Relaxed structures from a DFT study of Mo on Zr's site in Pb2ZrTiO6 (R3m)

They can include metastable forms and reference structures, such as a clean host or a free molecule. Learned potentials proposed many of the starting structures, and made any amorphous part.

A periodic cell (MoO78Pb26Ti13Zr12, charge -2, atomic moments summing to 1.9 μB), relaxed in r2SCAN:
130
Lattice="11.4679 -3.3105 4.7477 8.6009 1.6552 -9.4954 2.867 8.2762 9.4954" pbc="T T T"
O 9.958 2.448 -7.597
Ti 8.603 1.668 -6.239
O 7.174 0.839 -5.29
O 10.048 0.846 -5.293
O 15.783 0.841 -5.286
O 12.909 0.851 -5.299
O 8.609 3.325 -5.294
Pb 11.489 3.326 -4.758
Zr 11.481 0.017 -3.861
Zr 17.207 0.014 -3.86
Zr 8.608 4.984 -3.856
O 13 -0.861 -2.852
O 15.692 -0.864 -2.847
O 18.731 -0.862 -2.848
O 5.766 1.76 -2.841
O 11.464 1.764 -2.84
O 17.216 1.77 -2.848
O 7.105 4.083 -2.841
O 10.113 4.079 -2.842
O 12.817 4.1 -2.846
Pb 8.608 1.687 -2.4
Pb 14.345 1.674 -2.405
Pb 11.463 6.647 -2.402
Ti 14.336 -1.641 -1.487
Ti 5.749 3.318 -1.485
Ti 11.463 3.319 -1.481
Ti 17.206 3.324 -1.494
O 2.865 0.023 -0.553
O 4.294 2.496 -0.551
O 12.923 2.49 -0.552
O 11.476 4.992 -0.552
O 12.902 7.468 -0.551
O 8.61 -0.008 -0.486
O 14.356 0.017 -0.547
O 7.154 2.508 -0.491
O 10.061 2.502 -0.488
O 15.775 2.491 -0.55
O 18.648 2.495 -0.546
O 17.204 4.984 -0.55
O 10.049 7.471 -0.55
Pb 17.207 0.01 -0.004
Pb 5.794 0.053 0.01
Pb 11.415 0.058 0.01
Pb 8.61 4.926 0.012
Pb 14.343 4.984 -0.004
Mo 8.606 1.67 0.8
Zr 2.871 1.678 0.885
Zr 14.34 1.671 0.892
Zr 11.475 6.635 0.889
Zr 17.213 6.641 0.891
O 11.477 -1.541 1.897
O 4.395 0.801 1.892
O 7.106 0.806 1.93
O 10.104 0.794 1.927
O 12.819 0.802 1.899
O 15.866 0.791 1.894
O 2.864 3.428 1.893
O 8.6 3.403 1.929
O 14.361 3.427 1.892
O 20.084 3.418 1.901
O 9.962 5.747 1.896
O 18.728 5.748 1.89
O 7.259 5.76 1.896
O 13 5.764 1.89
O 15.692 5.768 1.898
O 11.478 8.389 1.9
Pb 14.318 -1.63 2.349
Pb 8.609 -1.497 2.316
Pb 5.864 3.27 2.317
Pb 11.388 3.28 2.326
Pb 17.209 3.338 2.347
Pb 8.6 8.274 2.345
Pb 14.358 8.301 2.345
Ti 5.766 0.034 3.235
Ti 11.447 0.032 3.237
Ti 8.609 4.949 3.238
Ti 14.325 4.975 3.256
Ti 20.074 4.999 3.263
O 10.035 -0.816 4.212
O 12.904 -0.81 4.193
O 5.741 1.679 4.208
O 11.473 1.678 4.212
O 17.212 1.681 4.196
O 7.17 4.148 4.213
O 10.05 4.149 4.211
O 4.314 4.153 4.204
O 12.902 4.151 4.198
O 15.78 4.159 4.195
O 18.636 4.16 4.195
O 8.619 6.631 4.198
O 14.337 6.641 4.2
O 20.079 6.638 4.205
Pb 11.47 -3.286 4.735
Pb 8.615 1.681 4.717
Pb 14.339 1.667 4.742
Pb 5.742 6.628 4.735
Pb 11.474 6.633 4.742
Pb 17.219 6.643 4.735
Zr 5.733 3.325 5.639
Zr 11.477 3.329 5.642
Zr 17.205 3.321 5.633
Zr 8.604 8.281 5.638
O 7.26 2.448 6.645
O 9.955 2.451 6.648
O 15.683 2.456 6.641
O 5.74 5.081 6.646
O 11.485 5.087 6.646
O 17.22 5.079 6.643
O 4.396 7.419 6.639
O 7.091 7.408 6.647
O 12.994 2.453 6.651
O 10.136 7.431 6.655
O 12.821 7.436 6.656
Pb 11.478 0.021 7.087
Pb 8.605 4.98 7.091
Pb 14.34 4.974 7.093
Ti 14.359 1.661 8.008
Ti 5.739 6.639 8.007
Ti 11.476 6.654 8.014
O 14.353 3.326 8.945
O 7.175 5.805 8.946
O 10.033 5.801 8.942
O 12.92 5.801 8.945
O 15.778 5.796 8.945
O 18.652 5.806 8.947
O 12.913 0.832 8.95
Pb 11.478 3.334 9.495
Zr 14.335 4.984 10.383
O 12.83 4.089 11.389
O 8.619 6.739 11.391

A periodic cell (MoO78Pb26Ti13Zr12, charge -4), relaxed in r2SCAN:
130
Lattice="11.4679 -3.3105 4.7477 8.6009 1.6552 -9.4954 2.867 8.2762 9.4954" pbc="T T T"
O 10.022 2.291 -7.606
Ti 8.599 1.638 -6.244
O 9.958 0.724 -5.286
O 15.706 0.688 -5.287
O 7.112 0.932 -5.293
O 12.801 0.935 -5.304
O 8.71 3.308 -5.321
Pb 11.552 3.245 -4.781
Zr 11.465 -0.009 -3.875
Zr 17.192 -0.014 -3.878
Zr 8.622 4.944 -3.872
O 15.741 -1 -2.858
O 13.047 -0.786 -2.866
O 18.796 -0.76 -2.865
O 17.093 1.74 -2.878
O 12.885 3.961 -2.881
O 5.672 1.717 -2.821
O 11.319 1.721 -2.825
O 7.181 3.959 -2.835
O 10.148 4.166 -2.81
Pb 14.321 1.655 -2.429
Pb 11.482 6.585 -2.428
Pb 8.582 1.639 -2.306
Ti 14.333 -1.672 -1.497
Ti 5.742 3.283 -1.498
Ti 11.452 3.3 -1.488
Ti 17.204 3.29 -1.505
O 3.015 -0.021 -0.556
O 14.457 -0.02 -0.562
O 12.897 2.359 -0.558
O 18.585 2.36 -0.566
O 15.741 2.526 -0.566
O 4.192 2.576 -0.556
O 11.623 5.011 -0.565
O 9.979 7.34 -0.571
O 12.847 7.567 -0.555
O 17.286 4.926 -0.549
O 8.678 -0.127 -0.408
O 7.035 2.456 -0.413
O 10.096 2.601 -0.406
Pb 5.78 0.023 -0.031
Pb 17.198 -0.03 -0.011
Pb 11.374 0.066 -0.029
Pb 8.586 4.86 -0.032
Pb 14.312 4.964 -0.025
Mo 8.599 1.644 0.742
Zr 2.847 1.66 0.851
Zr 14.329 1.654 0.865
Zr 11.472 6.628 0.87
Zr 17.208 6.6 0.869
O 11.322 -1.57 1.857
O 7.161 0.706 1.947
O 12.882 0.654 1.884
O 4.442 0.892 1.866
O 15.911 0.859 1.869
O 2.723 3.406 1.874
O 14.255 3.397 1.885
O 19.949 3.388 1.877
O 10.028 5.62 1.863
O 15.727 5.658 1.887
O 7.321 5.844 1.866
O 13.042 5.83 1.87
O 18.781 5.826 1.877
O 11.31 8.366 1.903
O 10.124 0.877 1.956
O 8.51 3.357 1.953
Pb 14.279 -1.602 2.335
Pb 8.629 -1.534 2.281
Pb 5.84 3.182 2.273
Pb 11.335 3.28 2.287
Pb 17.198 3.282 2.327
Pb 8.6 8.192 2.338
Pb 14.396 8.321 2.335
Ti 5.82 0.014 3.157
Ti 11.396 0.05 3.166
Ti 8.585 4.869 3.162
Ti 14.322 4.956 3.245
Ti 20.069 4.964 3.258
O 12.82 -0.989 4.186
O 9.952 -0.781 4.194
O 11.595 1.642 4.226
O 5.826 1.667 4.198
O 17.312 1.702 4.18
O 4.24 4.02 4.191
O 10.014 4.028 4.197
O 15.719 4.072 4.195
O 7.096 4.239 4.217
O 12.858 4.22 4.189
O 18.582 4.236 4.184
O 8.747 6.635 4.187
O 14.419 6.612 4.195
O 20.182 6.594 4.194
Pb 11.458 -3.251 4.703
Pb 8.623 1.65 4.7
Pb 14.32 1.629 4.714
Pb 5.761 6.57 4.715
Pb 11.428 6.593 4.722
Pb 17.209 6.633 4.725
Zr 5.746 3.294 5.609
Zr 11.478 3.295 5.611
Zr 17.188 3.292 5.616
Zr 8.6 8.249 5.617
O 10.015 2.316 6.634
O 15.745 2.315 6.626
O 7.309 2.508 6.634
O 13.065 2.556 6.649
O 11.346 5.049 6.616
O 5.565 5.054 6.629
O 17.106 5.051 6.641
O 7.167 7.242 6.632
O 4.474 7.522 6.639
O 12.883 7.315 6.683
O 10.186 7.525 6.664
Pb 11.462 -0.012 7.065
Pb 14.308 4.949 7.072
Pb 8.625 4.96 7.066
Ti 14.362 1.631 7.997
Ti 5.732 6.622 7.996
Ti 11.474 6.623 8.005
O 12.853 0.915 8.936
O 14.493 3.28 8.945
O 12.874 5.622 8.936
O 7.099 5.66 8.926
O 9.934 5.83 8.927
O 15.711 5.872 8.925
O 18.58 5.7 8.962
Pb 11.488 3.317 9.474
Zr 14.343 4.952 10.364
O 12.884 3.963 11.367
O 8.464 6.709 11.361

A periodic cell (MoO78Pb26Ti13Zr12, charge -3, atomic moments summing to 1 μB), relaxed in r2SCAN:
130
Lattice="11.4679 -3.3105 4.7477 8.6009 1.6552 -9.4954 2.867 8.2762 9.4954" pbc="T T T"
O 10.037 2.318 -7.608
Ti 8.606 1.657 -6.261
O 9.994 0.739 -5.287
O 15.731 0.727 -5.284
O 7.138 0.904 -5.293
O 12.86 0.905 -5.308
O 8.715 3.308 -5.309
Pb 11.494 3.313 -4.784
Zr 11.482 0.009 -3.882
Zr 17.208 0.009 -3.878
Zr 8.619 4.986 -3.884
O 13.05 -0.808 -2.865
O 18.796 -0.781 -2.867
O 5.677 1.745 -2.85
O 11.376 1.739 -2.85
O 17.12 1.753 -2.869
O 7.18 3.967 -2.853
O 12.897 3.967 -2.851
O 15.771 -0.993 -2.848
O 10.156 4.132 -2.85
Pb 8.606 1.721 -2.423
Pb 14.331 1.715 -2.427
Pb 11.463 6.695 -2.426
Ti 14.342 -1.634 -1.513
Ti 5.757 3.316 -1.508
Ti 11.462 3.335 -1.506
Ti 17.215 3.325 -1.522
O 2.98 -0.006 -0.551
O 18.596 2.375 -0.555
O 4.26 2.548 -0.558
O 15.742 2.537 -0.56
O 11.576 4.973 -0.558
O 17.307 4.962 -0.56
O 10.003 7.364 -0.558
O 12.865 7.521 -0.56
O 8.692 -0.027 -0.49
O 14.452 -0.012 -0.544
O 7.116 2.42 -0.496
O 12.87 2.367 -0.547
O 10.033 2.548 -0.497
Pb 17.21 0.021 -0.032
Pb 5.792 0.069 -0.017
Pb 11.428 0.1 -0.028
Pb 8.605 4.918 -0.01
Pb 14.336 5.014 -0.031
Mo 8.611 1.658 0.786
Zr 2.871 1.678 0.86
Zr 14.347 1.68 0.863
Zr 11.473 6.649 0.869
O 11.381 -1.55 1.88
O 7.17 0.693 1.931
O 12.907 0.674 1.9
O 4.443 0.878 1.886
O 10.166 0.875 1.922
O 15.916 0.853 1.883
O 2.76 3.416 1.872
O 8.535 3.392 1.912
O 14.285 3.413 1.882
O 19.996 3.408 1.886
O 10.04 5.632 1.887
O 15.762 5.662 1.889
O 7.314 5.826 1.887
O 13.048 5.82 1.873
O 18.787 5.818 1.872
O 11.369 8.373 1.901
Pb 14.3 -1.564 2.32
Pb 8.611 -1.519 2.308
Pb 5.805 3.278 2.309
Pb 11.348 3.321 2.292
Pb 17.184 3.341 2.323
Pb 8.576 8.263 2.327
Pb 14.369 8.33 2.322
Ti 5.78 0.03 3.209
Ti 11.446 0.053 3.206
Ti 8.597 4.939 3.21
Ti 14.324 4.974 3.232
Ti 20.071 4.992 3.245
O 12.853 -0.94 4.188
O 9.994 -0.774 4.193
O 5.84 1.661 4.201
O 11.588 1.655 4.216
O 17.32 1.67 4.181
O 4.266 4.028 4.19
O 10.012 4.038 4.198
O 15.737 4.05 4.19
O 7.139 4.199 4.21
O 12.875 4.208 4.197
O 18.603 4.22 4.192
O 8.732 6.61 4.187
O 14.439 6.62 4.189
O 20.173 6.622 4.193
Pb 11.48 -3.241 4.708
Pb 8.599 1.68 4.7
Pb 14.322 1.686 4.715
Pb 11.457 6.636 4.712
Pb 17.219 6.647 4.714
Pb 5.734 6.651 4.711
Zr 5.731 3.331 5.62
Zr 11.48 3.326 5.619
Zr 17.202 3.315 5.613
Zr 8.604 8.284 5.616
O 10.028 2.333 6.641
O 15.762 2.324 6.635
O 7.302 2.503 6.632
O 13.054 2.532 6.64
O 5.628 5.067 6.629
O 11.377 5.07 6.629
O 17.135 5.056 6.63
O 7.172 7.276 6.644
O 4.452 7.492 6.629
O 10.193 7.5 6.636
O 12.896 7.31 6.657
Pb 11.471 0.018 7.068
Pb 8.606 4.998 7.071
Pb 14.326 4.999 7.072
Ti 14.36 1.667 7.982
Ti 5.746 6.652 7.988
Ti 11.477 6.66 7.987
O 12.874 0.894 8.941
O 14.462 3.301 8.943
O 7.121 5.679 8.939
O 12.87 5.683 8.934
O 18.602 5.681 8.949
O 15.741 5.845 8.934
O 9.992 5.861 8.929
Pb 11.491 3.348 9.47
Zr 8.617 4.983 10.362
Zr 14.345 5 10.361
O 12.906 3.979 11.377
O 8.51 6.725 11.379

A periodic cell (MoO78Pb26Ti13Zr12, charge -1, atomic moments summing to 2.7 μB), relaxed in r2SCAN:
130
Lattice="11.4679 -3.3105 4.7477 8.6009 1.6552 -9.4954 2.867 8.2762 9.4954" pbc="T T T"
O 9.97 2.44 -7.636
Ti 8.644 1.65 -6.264
O 7.206 0.826 -5.325
O 10.069 0.834 -5.322
O 12.943 0.832 -5.332
O 15.812 0.833 -5.329
O 8.624 3.309 -5.329
Pb 11.523 3.305 -4.783
Zr 11.508 0.002 -3.885
Zr 17.236 -0.002 -3.886
Zr 8.644 4.961 -3.88
O 13.02 -0.884 -2.886
O 15.71 -0.878 -2.89
O 18.744 -0.886 -2.879
O 5.822 1.739 -2.878
O 11.504 1.746 -2.867
O 17.245 1.755 -2.886
O 7.118 4.081 -2.885
O 10.147 4.065 -2.866
O 12.852 4.083 -2.891
Pb 8.559 1.614 -2.457
Pb 14.355 1.672 -2.444
Pb 11.494 6.613 -2.437
Ti 14.364 -1.651 -1.513
Ti 5.772 3.306 -1.513
Ti 11.479 3.294 -1.5
Ti 17.236 3.304 -1.524
O 2.887 0.008 -0.589
O 14.368 -0.001 -0.585
O 4.327 2.469 -0.587
O 12.959 2.479 -0.587
O 15.808 2.469 -0.585
O 18.67 2.477 -0.583
O 11.51 4.979 -0.589
O 17.228 4.964 -0.592
O 10.076 7.46 -0.586
O 12.93 7.456 -0.583
O 8.633 -0.021 -0.534
O 7.187 2.5 -0.535
O 10.106 2.489 -0.497
Pb 5.798 0.025 -0.028
Pb 11.446 0.043 -0.025
Pb 17.249 -0.005 -0.047
Pb 8.63 4.903 -0.027
Pb 14.362 4.962 -0.043
Mo 8.635 1.657 0.76
Zr 2.897 1.664 0.864
Zr 14.372 1.652 0.864
Zr 11.5 6.618 0.862
O 11.503 -1.561 1.865
O 10.098 0.739 1.892
O 15.877 0.749 1.868
O 4.402 0.766 1.862
O 7.119 0.792 1.876
O 12.823 0.804 1.856
O 2.878 3.416 1.858
O 8.59 3.384 1.891
O 14.381 3.407 1.857
O 20.113 3.398 1.862
O 7.284 5.745 1.862
O 9.987 5.721 1.859
O 13.014 5.731 1.856
O 18.742 5.708 1.853
O 15.71 5.757 1.857
O 11.481 8.372 1.868
Pb 14.348 -1.656 2.311
Pb 8.678 -1.482 2.266
Pb 5.925 3.25 2.266
Pb 11.455 3.284 2.289
Pb 17.254 3.33 2.302
Pb 8.64 8.275 2.3
Pb 14.435 8.286 2.302
Ti 5.804 0.02 3.211
Ti 11.483 0.018 3.216
Ti 8.642 4.935 3.213
Ti 14.362 4.965 3.228
Ti 20.104 4.989 3.238
O 12.934 -0.813 4.15
O 10.068 -0.837 4.178
O 5.767 1.663 4.168
O 11.485 1.662 4.17
O 17.233 1.662 4.16
O 4.334 4.149 4.178
O 7.195 4.142 4.176
O 10.069 4.128 4.169
O 12.928 4.138 4.157
O 15.803 4.142 4.155
O 18.66 4.144 4.157
O 8.652 6.612 4.16
O 14.36 6.623 4.161
O 20.102 6.611 4.179
Pb 8.653 1.667 4.687
Pb 14.369 1.657 4.714
Pb 5.757 6.601 4.699
Pb 11.507 6.621 4.705
Pb 17.245 6.632 4.702
Zr 5.765 3.31 5.609
Zr 11.509 3.316 5.616
Zr 17.237 3.31 5.608
Zr 8.621 8.261 5.599
O 7.284 2.431 6.613
O 9.983 2.44 6.609
O 13.017 2.438 6.613
O 15.704 2.45 6.603
O 5.766 5.067 6.614
O 11.496 5.076 6.608
O 17.239 5.065 6.607
O 4.422 7.397 6.605
O 7.115 7.395 6.609
O 10.172 7.442 6.616
O 12.847 7.418 6.617
Pb 11.509 0.001 7.054
Pb 8.624 4.951 7.054
Pb 14.383 4.955 7.055
Ti 14.394 1.638 7.983
Ti 5.768 6.624 7.985
Ti 11.504 6.627 7.985
O 12.941 0.813 8.914
O 14.377 3.31 8.906
O 7.196 5.789 8.908
O 10.057 5.783 8.903
O 12.939 5.785 8.909
O 15.806 5.779 8.905
O 18.677 5.797 8.909
Pb 11.513 3.3 9.459
Zr 8.646 4.965 10.356
Zr 14.367 4.966 10.356
O 12.85 4.076 11.348
O 8.611 6.717 11.356
Pb 14.354 4.966 14.201

A periodic cell (MoO78Pb26Ti13Zr12, charge +1, atomic moments summing to 0.9 μB), relaxed in r2SCAN:
130
Lattice="11.4679 -3.3105 4.7477 8.6009 1.6552 -9.4954 2.867 8.2762 9.4954" pbc="T T T"
O 9.985 2.418 -7.645
Ti 8.638 1.666 -6.272
O 7.183 0.838 -5.359
O 10.064 0.828 -5.342
O 12.945 0.821 -5.334
O 8.614 3.316 -5.349
Pb 11.509 3.337 -4.784
Zr 11.488 0.001 -3.88
Zr 17.237 0.028 -3.915
Zr 8.632 4.968 -3.89
O 13.015 -0.882 -2.909
O 15.721 -0.864 -2.893
O 18.737 -0.897 -2.917
O 5.766 1.751 -2.894
O 11.498 1.75 -2.868
O 17.252 1.764 -2.899
O 7.101 4.096 -2.895
O 10.146 4.086 -2.891
O 12.842 4.089 -2.893
Pb 8.596 1.628 -2.452
Pb 14.353 1.708 -2.454
Pb 11.506 6.588 -2.452
Ti 14.369 -1.651 -1.537
Ti 5.766 3.309 -1.511
Ti 11.47 3.289 -1.507
Ti 17.227 3.304 -1.526
O 2.887 0.001 -0.589
O 8.549 0.018 -0.552
O 14.287 0.006 -0.589
O 4.357 2.447 -0.583
O 7.24 2.459 -0.597
O 12.924 2.503 -0.585
O 15.794 2.452 -0.587
O 18.667 2.491 -0.593
O 11.492 4.978 -0.608
O 17.217 4.964 -0.589
O 10.064 7.471 -0.586
O 12.924 7.45 -0.582
O 10.012 2.52 -0.542
Pb 11.651 -0.085 -0.151
Pb 5.828 -0.003 -0.082
Pb 17.252 0.017 -0.054
Pb 8.633 4.895 -0.078
Pb 14.352 4.96 -0.057
Mo 8.664 1.622 0.818
Zr 2.928 1.644 0.878
Zr 14.368 1.648 0.878
Zr 11.475 6.6 0.855
O 9.975 0.86 1.724
O 8.517 3.294 1.744
O 11.449 -1.5 1.817
O 12.756 0.82 1.822
O 7.14 0.919 1.751
O 9.962 5.671 1.833
O 4.436 0.768 1.865
O 15.866 0.751 1.878
O 2.888 3.412 1.855
O 14.357 3.407 1.858
O 20.105 3.417 1.855
O 7.28 5.693 1.851
O 13.001 5.734 1.852
O 18.732 5.735 1.854
O 15.697 5.759 1.865
O 11.49 8.358 1.857
Pb 14.483 -1.759 2.282
Pb 8.636 -1.734 2.278
Pb 5.894 3.242 2.259
Pb 11.561 3.335 2.285
Pb 17.249 3.319 2.299
Pb 14.325 8.261 2.286
Pb 8.649 8.378 2.266
Ti 5.731 -0.021 3.234
Ti 11.578 -0.048 3.248
Ti 8.627 5.012 3.232
Ti 14.378 4.972 3.233
Ti 20.093 4.955 3.234
O 7.217 -0.793 4.124
O 10.059 -0.818 4.106
O 11.458 1.648 4.118
O 5.768 1.654 4.149
O 7.2 4.124 4.15
O 10.039 4.106 4.114
O 12.921 4.135 4.146
O 12.94 -0.821 4.17
O 17.23 1.64 4.168
O 15.8 4.139 4.163
O 18.651 4.134 4.155
O 4.315 4.155 4.181
O 8.634 6.612 4.16
O 14.346 6.627 4.157
O 20.072 6.626 4.151
Pb 8.639 1.661 4.662
Pb 14.38 1.676 4.723
Pb 5.733 6.602 4.708
Pb 11.518 6.619 4.706
Pb 17.231 6.613 4.699
Zr 5.767 3.306 5.593
Zr 11.483 3.308 5.588
Zr 17.249 3.302 5.622
Zr 8.636 8.275 5.594
O 7.267 2.421 6.613
O 12.994 2.435 6.592
O 9.959 2.458 6.604
O 15.689 2.467 6.603
O 5.757 5.076 6.593
O 11.47 5.075 6.588
O 17.244 5.063 6.612
O 4.405 7.421 6.607
O 7.091 7.449 6.603
O 10.161 7.433 6.599
O 12.841 7.412 6.622
Pb 11.511 0.019 7.041
Pb 8.646 4.922 7.05
Pb 14.362 4.926 7.035
Ti 14.386 1.639 7.98
Ti 5.764 6.607 7.989
Ti 11.491 6.623 7.983
O 12.925 0.827 8.901
O 14.354 3.324 8.906
O 7.186 5.786 8.905
O 10.042 5.788 8.889
O 12.908 5.796 8.902
O 15.761 5.836 8.897
O 18.663 5.82 8.902
Pb 11.491 3.299 9.436
Pb 2.903 8.233 9.445
Zr 8.622 4.97 10.355
Zr 14.356 4.966 10.36
O 8.689 6.746 11.336
O 12.817 4.132 11.356

A periodic cell (MoO36Pb12Ti6Zr5, charge +2), relaxed in r2SCAN:
60
Lattice="5.7339 -6.621 -4.7477 -2.867 8.2762 -4.7477 5.7339 6.621 4.7477" pbc="T T T"
O 4.567 2.413 -7.692
O 3.001 0.15 -7.62
O 1.691 2.523 -7.626
Ti 2.79 1.601 -6.224
O 5.705 -1.707 -5.254
O 4.342 0.835 -5.319
O 3.038 3.294 -5.327
O 1.496 5.79 -5.314
O 7.241 5.769 -5.343
O 4.445 5.747 -5.226
Pb 5.556 3.352 -4.893
Pb 2.974 -1.637 -4.778
Zr 5.815 0.003 -3.882
Zr 2.797 4.931 -3.9
Zr 8.529 5.031 -3.905
O 4.244 -0.846 -2.859
O 2.967 6.682 -2.859
O 1.541 9.08 -2.908
O 3.013 -3.229 -2.84
O 7.323 -0.917 -2.829
O 5.628 1.72 -2.81
O 1.393 3.996 -2.787
O 7.135 4.047 -2.775
O 4.36 4.053 -2.829
O 4.36 8.979 -2.748
Pb 5.437 6.659 -2.561
Pb 5.568 -3.3 -2.502
Pb 3.093 1.689 -2.505
Pb 8.717 1.775 -2.486
Pb -0.116 6.764 -2.53
Ti -0.036 3.406 -1.601
Ti 2.864 -1.621 -1.473
Ti 8.586 -1.584 -1.471
Ti 5.841 3.358 -1.534
Ti 2.804 8.361 -1.546
O 1.485 7.415 -0.557
O 2.998 -0.026 -0.486
O 8.752 -0.031 -0.499
O 7.166 2.444 -0.503
O 10.084 2.465 -0.539
O 5.676 4.895 -0.508
O 4.266 7.339 -0.531
O 7.209 7.46 -0.494
O 2.994 9.871 -0.461
O 4.397 12.342 -0.505
O 4.276 2.34 -0.439
O 1.556 2.36 -0.369
Pb 2.962 5.217 -0.201
Pb 5.53 9.97 -0.174
Pb 5.588 0.05 -0.125
Mo 2.851 1.78 0.81
Zr 8.595 1.664 0.871
Zr 5.773 6.644 0.872
O 2.94 3.192 1.872
O 4.289 5.592 1.868
O 7.235 5.661 1.942
O 5.614 8.328 1.943
O 4.376 10.707 1.92
Pb 5.721 3.535 2.202
Pb 5.664 6.713 4.609

A periodic cell (MoO36Pb12Ti6Zr5, charge +2), relaxed in r2SCAN:
60
Lattice="5.7339 -6.621 -4.7477 -2.867 8.2762 -4.7477 5.7339 6.621 4.7477" pbc="T T T"
O 4.226 2.364 -7.576
Ti 2.95 1.688 -6.337
O 4.275 5.711 -5.314
O 5.62 -1.753 -5.208
O 2.75 3.177 -5.152
Pb 0.247 3.496 -5.163
O 1.345 5.671 -5.213
O 7.036 5.693 -5.227
Pb 3.095 -1.489 -5.058
O 4.142 0.734 -5.139
Pb 5.972 3.462 -5.124
Zr 8.686 4.986 -3.96
Zr 5.824 0.038 -3.937
Zr 2.949 5.02 -3.933
Pb 3.063 1.829 -2.876
O 1.208 9.033 -2.924
O 4.228 -0.997 -2.805
O 7.15 -1.027 -2.803
O 1.344 4.002 -2.779
O 7.051 4.028 -2.832
O 4.118 9.018 -2.842
O 5.552 1.617 -2.657
O 4.223 3.959 -2.719
O 2.695 6.649 -2.739
O 8.475 6.581 -2.712
Pb 0.21 6.794 -2.689
O 7.119 8.957 -2.726
Pb 5.807 -3.065 -2.625
Pb 8.902 1.753 -2.581
Pb 6.037 6.733 -2.588
Ti 0.032 3.374 -1.614
Ti 5.84 3.35 -1.634
Ti 2.914 -1.573 -1.53
Ti 8.64 -1.582 -1.52
Ti 2.967 8.258 -1.52
O 1.335 7.492 -0.564
O 8.47 -0.068 -0.493
O 10.006 2.413 -0.486
O 5.56 4.869 -0.486
O 7.12 7.366 -0.506
O 2.698 9.882 -0.544
O 4.286 12.37 -0.497
O 2.757 -0.066 -0.404
O 4.126 2.392 -0.351
O 6.993 2.398 -0.432
O 4.163 7.393 -0.423
Pb 0.194 0.191 -0.322
Pb 5.919 0.176 -0.304
O 1.387 2.302 -0.338
Pb 3.102 5.099 -0.336
Mo 2.895 1.748 0.776
Zr 8.649 1.693 0.828
Zr 5.818 6.603 0.843
O 2.756 3.127 1.913
O 4.157 5.638 1.904
O 7.177 5.635 2
O 4.285 10.583 1.992
O 8.486 3.252 2.078
Pb 5.997 3.412 2.148
O 5.614 8.194 2.107

A periodic cell (MoO36Pb12Ti6Zr5, charge -2, atomic moments summing to 1.9 μB), relaxed in r2SCAN:
60
Lattice="5.7339 -6.621 -4.7477 -2.867 8.2762 -4.7477 5.7339 6.621 4.7477" pbc="T T T"
O 4.262 2.321 -7.536
Ti 2.898 1.69 -6.302
O 5.827 -1.639 -5.31
O 2.92 3.319 -5.297
O 1.267 5.641 -5.266
O 7.046 5.626 -5.289
O 4.189 5.896 -5.265
O 4.142 0.702 -5.249
Pb 0.017 3.345 -4.814
Pb 5.778 3.374 -4.832
Zr 5.687 0.011 -3.89
Zr 2.844 4.986 -3.889
Zr 8.594 4.987 -3.889
O 7.269 -0.768 -2.852
O 1.577 -0.702 -2.881
O 1.412 3.913 -2.854
O 7.157 3.928 -2.873
O 8.4 6.731 -2.873
O 4.268 8.9 -2.87
O 7.286 9.209 -2.886
O 4.266 -1.019 -2.819
O 5.517 1.734 -2.844
O 4.392 4.195 -2.834
O 2.624 6.691 -2.835
O 1.512 9.152 -2.834
Pb 5.784 -3.316 -2.478
Pb 2.822 1.682 -2.453
Pb 8.549 1.732 -2.452
Pb 0.039 6.769 -2.486
Pb 5.714 6.704 -2.432
Ti 8.546 -1.658 -1.537
Ti 2.836 -1.635 -1.516
Ti -0.007 3.328 -1.508
Ti 5.655 3.315 -1.521
Ti 2.802 8.318 -1.545
O 8.738 -0.02 -0.552
O 7.061 2.301 -0.573
O 9.897 2.614 -0.585
O 7.038 7.577 -0.582
O 4.149 12.532 -0.599
O 2.93 -0.04 -0.503
O 1.277 2.401 -0.486
O 4.231 2.577 -0.492
O 5.867 4.956 -0.548
O 4.18 7.291 -0.545
O 1.306 7.565 -0.518
O 2.937 9.933 -0.549
Pb 5.662 0.107 -0.049
Pb 2.827 4.956 -0.023
Pb 8.538 5.007 -0.049
Mo 2.812 1.657 0.782
Zr 5.689 6.651 0.844
Zr 8.556 1.677 0.85
O 2.666 3.385 1.922
O 8.387 3.413 1.867
O 4.296 5.583 1.895
O 5.569 8.36 1.915
O 4.432 10.832 1.857
Pb 5.597 3.334 2.271
Pb 5.682 6.656 4.68

A periodic cell (MoO36Pb12Ti6Zr5, charge -4), relaxed in r2SCAN:
60
Lattice="5.7339 -6.621 -4.7477 -2.867 8.2762 -4.7477 5.7339 6.621 4.7477" pbc="T T T"
O 4.256 2.429 -7.581
Ti 2.956 1.714 -6.342
O 5.628 -1.588 -5.3
O 4.297 0.821 -5.303
O 2.9 3.31 -5.306
O 1.432 5.635 -5.326
O 7.173 5.745 -5.341
O 4.295 5.753 -5.307
Pb 2.863 -1.633 -4.769
Pb 0.026 3.331 -4.773
Pb 5.739 3.364 -4.781
Zr 5.71 0.02 -3.905
Zr 2.87 4.954 -3.904
Zr 8.608 4.967 -3.93
O 7.228 -0.9 -2.894
O 7.099 4.067 -2.926
O 2.819 6.71 -2.911
O 8.636 6.715 -2.918
O 4.196 9.05 -2.92
O 7.276 9.073 -2.922
O 4.233 -0.87 -2.8
O 5.67 1.747 -2.837
O 1.373 4.078 -2.825
O 4.379 4.121 -2.823
O 1.472 9.032 -2.844
Pb 5.829 -3.34 -2.48
Pb -0.011 6.784 -2.497
Pb 8.622 1.66 -2.433
Pb 5.751 6.68 -2.392
Pb 2.857 1.626 -2.251
Ti 8.596 -1.737 -1.623
Ti 2.777 8.307 -1.602
Ti 2.883 -1.701 -1.515
Ti 5.723 3.324 -1.506
Ti 0.009 3.362 -1.491
O 8.626 0 -0.619
O 7.215 2.45 -0.615
O 9.965 2.485 -0.616
O 5.845 5.03 -0.574
O 4.314 7.42 -0.598
O 7.149 7.473 -0.605
O 2.831 9.922 -0.59
O 4.258 12.297 -0.634
O 1.413 7.422 -0.545
O 2.884 -0.255 -0.37
O 1.284 2.625 -0.397
O 4.43 2.602 -0.421
Pb 0.083 0.056 -0.049
Pb 5.65 0.052 -0.04
Pb 2.87 4.922 -0.03
Mo 2.857 1.643 0.662
Zr 8.599 1.624 0.799
Zr 5.758 6.661 0.832
O 8.585 3.391 1.796
O 4.242 5.716 1.824
O 4.382 10.692 1.812
O 2.845 3.369 1.88
O 7.263 5.799 1.913
O 5.767 8.36 1.93
Pb 5.672 3.273 2.27
